Relaxed structures: CdZn3S3Te

Films of CdZn3S3Te with (010) faces were cut to different thicknesses. Each has the bulk's composition, and bare surfaces. Indices refer to the conventional cell of the ordered crystal (Cm). The in-plane lattice was held at the bulk's, and all atoms relaxed.

CdZn3S3Te (Cm), relaxed in PBEsol:
{"group": "Cm", "cell": {"a": 14.863, "b": 3.957, "c": 6.893, "beta": 117.28}, "sites": [["Cd", "2a", 0.4807, 0.5, 0.3364], ["S", "2a", 0.065, 0, 0.7431], ["S", "2a", 0.2943, 0.5, 0.1208], ["S", "2a", 0.3218, 0, 0.6551], ["Te", "2a", 0.074, 0.5, 0.2325], ["Zn", "2a", 0.0008, 0.5, 0.8179], ["Zn", "2a", 0.2453, 0, 0.9044], ["Zn", "2a", 0.2681, 0.5, 0.4397]]}

The (010) surface of CdZn3S3Te (Cm), 4.0 Å film, relaxed in HSE06:
16
Lattice="13.3498 0.0158 0 -0.0343 6.9971 0 0 0 14.9787" pbc="T T F"
Te 12.465 1.034 5.747
S 9.004 5.894 6.236
S 5.566 1.186 6.625
Zn 10.074 0.85 6.73
S 2.405 5.923 6.957
Zn 0.13 6.103 7.129
Cd 6.797 6.167 7.303
Zn 3.484 0.891 7.487
Zn 10.141 4.397 7.492
Cd 0.139 2.66 7.676
Zn 6.822 2.612 7.85
S 9.097 2.432 8.022
Zn 3.382 4.341 8.249
S 12.224 4.692 8.354
S 2.347 2.388 8.742
Te 5.773 4.524 9.232

The (010) surface of CdZn3S3Te (Cm), 4.0 Å film, relaxed in PBEsol:
16
Lattice="13.2102 -0.0004 0 -0.0422 6.8932 0 0 0 14.9787" pbc="T T F"
Te 12.325 0.99 5.75
S 8.908 5.797 6.229
S 5.504 1.155 6.601
Zn 9.968 0.838 6.758
S 2.368 5.838 6.931
Zn 0.117 6.007 7.148
Cd 6.728 6.061 7.319
Zn 3.45 0.885 7.483
Zn 10.034 4.332 7.496
Cd 0.144 2.614 7.66
Zn 6.743 2.56 7.831
S 8.995 2.391 8.048
Zn 3.342 4.285 8.221
S 12.088 4.602 8.378
S 2.324 2.351 8.75
Te 5.699 4.437 9.228

The (010) surface of CdZn3S3Te (Cm), 4.0 Å film, relaxed in r2SCAN:
16
Lattice="13.3161 0.0085 0 -0.038 6.9476 0 0 0 14.9787" pbc="T T F"
Te 12.43 1.01 5.742
S 8.987 5.846 6.229
S 5.542 1.179 6.619
Zn 10.053 0.841 6.732
S 2.387 5.881 6.974
Zn 0.122 6.06 7.141
Cd 6.785 6.118 7.311
Zn 3.478 0.886 7.492
Zn 10.117 4.364 7.487
Cd 0.146 2.64 7.668
Zn 6.799 2.59 7.837
S 9.064 2.412 8.005
Zn 3.376 4.31 8.247
S 12.181 4.657 8.36
S 2.348 2.368 8.75
Te 5.753 4.48 9.237

The (010) surface of CdZn3S3Te (Cm), 5.9 Å film, relaxed in HSE06:
24
Lattice="13.3498 0.0158 0 -0.0343 6.9971 0 0 0 16.9574" pbc="T T F"
Te 12.428 1.402 5.997
S 5.685 1.231 6.438
S 9.299 5.743 6.463
S 2.351 5.827 6.538
Cd 6.891 6.125 6.666
Zn 10.096 0.846 6.915
Zn 0.137 6.229 6.881
Zn 3.512 0.775 6.95
Zn 6.561 2.039 8.479
S 2.513 2.284 8.479
S 9.054 2.267 8.479
Cd 13.263 2.452 8.479
Te 5.635 4.481 8.479
Zn 2.987 4.661 8.479
Zn 9.903 4.713 8.479
S 12.409 4.908 8.479
Zn 3.512 0.775 10.007
Zn 10.096 0.846 10.042
Zn 0.137 6.229 10.077
Cd 6.891 6.125 10.291
S 2.351 5.827 10.42
S 5.685 1.231 10.519
S 9.299 5.743 10.494
Te 12.428 1.402 10.961

The (010) surface of CdZn3S3Te (Cm), 5.9 Å film, relaxed in PBEsol:
24
Lattice="13.2102 -0.0004 0 -0.0422 6.8932 0 0 0 16.9574" pbc="T T F"
Te 12.289 1.377 6.008
S 5.623 1.224 6.448
S 9.212 5.628 6.471
S 2.307 5.734 6.548
Cd 6.831 6.043 6.722
Zn 0.121 6.156 6.931
Zn 3.486 0.746 6.999
Zn 9.997 0.811 6.963
Zn 6.499 1.982 8.479
S 8.944 2.235 8.479
S 2.481 2.26 8.479
Cd 13.122 2.374 8.479
Te 5.552 4.392 8.479
Zn 2.937 4.604 8.479
Zn 9.795 4.627 8.479
S 12.258 4.802 8.479
Zn 3.486 0.746 9.959
Zn 9.997 0.811 9.995
Zn 0.121 6.156 10.026
Cd 6.831 6.043 10.235
S 2.307 5.734 10.409
S 5.623 1.224 10.51
S 9.212 5.628 10.487
Te 12.289 1.377 10.95

The (010) surface of CdZn3S3Te (Cm), 5.9 Å film, relaxed in r2SCAN:
24
Lattice="13.3161 0.0085 0 -0.038 6.9476 0 0 0 16.9574" pbc="T T F"
Te 12.386 1.39 5.993
S 5.66 1.227 6.445
S 9.29 5.683 6.469
S 2.331 5.788 6.549
Cd 6.887 6.086 6.686
Zn 10.08 0.823 6.941
Zn 0.131 6.202 6.905
Zn 3.508 0.761 6.977
Zn 6.539 2.014 8.479
S 9.023 2.241 8.479
S 2.505 2.273 8.479
Cd 13.225 2.42 8.479
Te 5.607 4.441 8.479
Zn 2.971 4.632 8.479
Zn 9.882 4.666 8.479
S 12.368 4.872 8.479
Zn 3.508 0.761 9.98
Zn 10.08 0.823 10.016
Zn 0.131 6.202 10.052
Cd 6.887 6.086 10.272
S 2.331 5.788 10.409
S 5.66 1.227 10.512
S 9.29 5.683 10.488
Te 12.386 1.39 10.964

The (010) surface of CdZn3S3Te (Cm), 7.9 Å film, relaxed in HSE06:
32
Lattice="13.3498 0.0158 0 -0.0343 6.9971 0 0 0 18.9361" pbc="T T F"
Te 12.447 1.23 5.781
S 9.305 5.782 6.412
S 5.672 1.277 6.45
S 2.356 5.873 6.724
Cd 6.929 6.213 6.74
Zn 10.154 0.861 6.905
Zn 0.116 6.204 7.011
Zn 3.565 0.79 7.145
Cd 0.018 2.422 8.1
Zn 9.918 4.665 8.347
Zn 6.62 2.15 8.386
S 9.063 2.312 8.366
S 12.395 4.77 8.475
S 2.542 2.31 8.59
Te 5.691 4.586 8.558
Zn 3.057 4.652 8.557
S 9.199 5.816 10.346
Te 12.383 1.096 10.378
Zn 9.749 1.162 10.379
S 5.737 1.263 10.461
Zn 13.278 5.656 10.55
Zn 3.26 1.158 10.589
S 2.371 5.802 10.57
Cd 6.676 5.929 10.836
Zn 10.223 4.297 11.791
Zn 6.808 2.713 11.926
Zn 3.462 4.351 12.031
S 9.049 2.382 12.212
Cd 0.271 2.706 12.196
S 2.647 2.275 12.525
S 12.33 4.783 12.486
Te 5.755 4.72 13.155

The (010) surface of CdZn3S3Te (Cm), 7.9 Å film, relaxed in PBEsol:
32
Lattice="13.2102 -0.0004 0 -0.0422 6.8932 0 0 0 18.9361" pbc="T T F"
Te 12.308 1.197 5.792
S 9.221 5.668 6.443
S 5.609 1.265 6.468
S 2.311 5.779 6.759
Cd 6.876 6.135 6.815
Zn 10.06 0.832 6.957
Zn 0.098 6.141 7.076
Zn 3.541 0.761 7.196
Cd 0.017 2.372 8.101
Zn 6.55 2.094 8.401
S 8.955 2.275 8.373
Zn 9.811 4.581 8.378
S 12.248 4.675 8.496
S 2.51 2.277 8.599
Te 5.614 4.502 8.579
Zn 3.009 4.587 8.585
S 9.094 5.723 10.337
Zn 9.635 1.14 10.351
Te 12.24 1.056 10.357
S 5.664 1.229 10.44
Zn 13.134 5.541 10.535
Zn 3.227 1.134 10.558
S 2.329 5.722 10.563
Cd 6.601 5.819 10.835
Zn 10.125 4.207 11.74
Zn 6.724 2.694 11.86
Zn 3.433 4.279 11.979
Cd 0.292 2.689 12.121
S 8.937 2.332 12.177
S 2.637 2.222 12.493
S 12.193 4.711 12.468
Te 5.682 4.644 13.144

The (010) surface of CdZn3S3Te (Cm), 7.9 Å film, relaxed in r2SCAN:
32
Lattice="13.3161 0.0085 0 -0.038 6.9476 0 0 0 18.9361" pbc="T T F"
Te 12.409 1.209 5.775
S 9.298 5.723 6.423
S 5.644 1.276 6.463
S 2.334 5.831 6.758
Cd 6.93 6.184 6.768
Zn 10.139 0.842 6.923
Zn 0.106 6.174 7.04
Zn 3.561 0.774 7.177
Cd 0.022 2.399 8.093
Zn 6.597 2.129 8.393
S 9.031 2.288 8.356
Zn 9.896 4.62 8.357
S 12.354 4.731 8.482
S 2.538 2.292 8.602
Zn 3.043 4.619 8.581
Te 5.665 4.553 8.562
S 9.177 5.77 10.334
Zn 9.72 1.15 10.355
Te 12.342 1.083 10.374
S 5.715 1.253 10.454
Zn 13.236 5.607 10.543
Zn 3.257 1.141 10.58
S 2.354 5.757 10.58
Cd 6.661 5.877 10.843
Zn 10.2 4.252 11.759
Zn 6.783 2.705 11.896
Zn 3.462 4.311 12.013
S 9.011 2.361 12.178
Cd 0.291 2.706 12.168
S 2.659 2.245 12.513
S 12.283 4.754 12.473
Te 5.732 4.679 13.161

The (010) surface of CdZn3S3Te (Cm), 9.9 Å film, relaxed in HSE06:
40
Lattice="13.3498 0.0158 0 -0.0343 6.9971 0 0 0 20.9148" pbc="T T F"
Te 12.417 1.307 5.823
S 5.713 1.256 6.441
S 9.387 5.784 6.511
S 2.337 5.878 6.642
Cd 6.997 6.209 6.606
Zn 10.174 0.883 7.02
Zn 0.114 6.252 6.971
Zn 3.585 0.766 7.068
Cd 0.029 2.462 8.146
Te 5.663 4.511 8.266
Zn 6.625 2.101 8.437
S 2.562 2.311 8.511
S 9.066 2.312 8.499
Zn 3.047 4.665 8.494
Zn 9.956 4.671 8.474
S 12.415 4.82 8.468
Zn 9.781 1.149 10.457
Zn 3.269 1.152 10.457
S 5.735 1.186 10.457
Te 12.411 1.204 10.457
Zn 13.313 5.739 10.457
S 2.363 5.826 10.457
Cd 6.684 5.83 10.457
S 9.237 5.79 10.457
S 2.562 2.311 12.404
S 9.066 2.312 12.415
Zn 3.047 4.665 12.421
Zn 9.956 4.671 12.441
S 12.415 4.82 12.447
Zn 6.625 2.101 12.478
Te 5.663 4.511 12.649
Cd 0.029 2.462 12.769
Zn 3.585 0.766 13.847
Zn 10.174 0.883 13.895
Zn 0.114 6.252 13.944
S 2.337 5.878 14.273
Cd 6.997 6.209 14.308
S 9.387 5.784 14.403
S 5.713 1.256 14.473
Te 12.417 1.307 15.092

The (010) surface of CdZn3S3Te (Cm), 9.9 Å film, relaxed in PBEsol:
40
Lattice="13.2102 -0.0004 0 -0.0422 6.8932 0 0 0 20.9148" pbc="T T F"
Te 12.276 1.281 5.854
S 5.65 1.249 6.48
S 9.311 5.669 6.55
S 2.289 5.786 6.684
Cd 6.95 6.138 6.693
Zn 0.094 6.188 7.048
Zn 3.56 0.735 7.138
Zn 10.08 0.854 7.092
Cd 0.034 2.414 8.164
Te 5.584 4.431 8.281
Zn 6.556 2.052 8.468
S 2.536 2.278 8.54
S 8.959 2.271 8.531
Zn 3.001 4.601 8.524
Zn 9.848 4.58 8.508
S 12.269 4.726 8.498
Zn 3.236 1.122 10.457
Zn 9.67 1.109 10.457
S 5.662 1.165 10.457
Te 12.271 1.17 10.457
Zn 13.166 5.632 10.457
S 2.323 5.741 10.457
Cd 6.602 5.729 10.457
S 9.129 5.685 10.457
Zn 6.556 2.052 12.447
S 2.536 2.278 12.375
S 8.959 2.271 12.384
Zn 3.001 4.601 12.391
Zn 9.848 4.58 12.407
S 12.269 4.726 12.417
Te 5.584 4.431 12.634
Cd 0.034 2.414 12.751
Zn 3.56 0.735 13.777
Zn 10.08 0.854 13.823
Zn 0.094 6.188 13.867
S 2.289 5.786 14.231
Cd 6.95 6.138 14.222
S 5.65 1.249 14.435
S 9.311 5.669 14.364
Te 12.276 1.281 15.061

The (010) surface of CdZn3S3Te (Cm), 9.9 Å film, relaxed in r2SCAN:
40
Lattice="13.3161 0.0085 0 -0.038 6.9476 0 0 0 20.9148" pbc="T T F"
Te 12.374 1.293 5.826
S 5.686 1.25 6.46
S 9.383 5.723 6.533
Cd 7.001 6.178 6.638
S 2.311 5.838 6.669
Zn 0.102 6.226 7.005
Zn 3.579 0.748 7.104
Zn 10.157 0.863 7.053
Cd 0.036 2.445 8.143
Te 5.636 4.477 8.267
Zn 6.601 2.081 8.448
S 2.561 2.294 8.526
S 9.033 2.284 8.511
Zn 3.034 4.634 8.509
Zn 9.936 4.621 8.491
S 12.376 4.786 8.483
Zn 3.268 1.137 10.457
Zn 9.755 1.126 10.457
S 5.714 1.182 10.457
Te 12.372 1.198 10.457
S 9.218 5.733 10.457
Zn 13.277 5.698 10.457
S 2.349 5.784 10.457
Cd 6.67 5.781 10.457
S 2.561 2.294 12.389
S 9.033 2.284 12.404
Zn 3.034 4.634 12.406
Zn 9.936 4.621 12.424
S 12.376 4.786 12.432
Zn 6.601 2.081 12.467
Te 5.636 4.477 12.647
Cd 0.036 2.445 12.772
Zn 3.579 0.748 13.811
Zn 10.157 0.863 13.862
Zn 0.102 6.226 13.91
S 2.311 5.838 14.245
Cd 7.001 6.178 14.276
S 9.383 5.723 14.382
S 5.686 1.25 14.454
Te 12.374 1.293 15.089
